Relaxed structures: SrCl2

Shear strain was applied to SrCl2 between [110] and [001]. The strain is the decrease of the right angle between them, in hundredths of a radian. Only the atoms relaxed in the strained cells.

SrCl2 (Fm-3m), relaxed in PBE (VASP):
{"group": "Fm-3m", "cell": {"a": 7.043}, "sites": [["Cl", "8c", 0.25, 0.25, 0.25], ["Sr", "4a", 0, 0, 0]]}

SrCl2 (Fm-3m), +0.75% shear strain between [110] and [001], relaxed in PBE (VASP):
{"group": "C2/m", "cell": {"a": 8.596, "b": 4.98, "c": 4.98, "beta": 124.98}, "sites": [["Cl", "4i", 0.25, 0.5, 0.2508], ["Sr", "2a", 0, 0, 0]]}

SrCl2 (Fm-3m), +1.5% shear strain between [110] and [001], relaxed in PBE (VASP):
{"group": "C2/m", "cell": {"a": 8.565, "b": 4.98, "c": 4.981, "beta": 124.69}, "sites": [["Cl", "4i", 0.2499, 0.5, 0.2515], ["Sr", "2a", 0, 0, 0]]}

SrCl2 (Fm-3m), +2.25% shear strain between [110] and [001], relaxed in PBE (VASP):
{"group": "C2/m", "cell": {"a": 8.535, "b": 4.98, "c": 4.981, "beta": 124.4}, "sites": [["Cl", "4i", 0.2499, 0.5, 0.2522], ["Sr", "2a", 0, 0, 0]]}
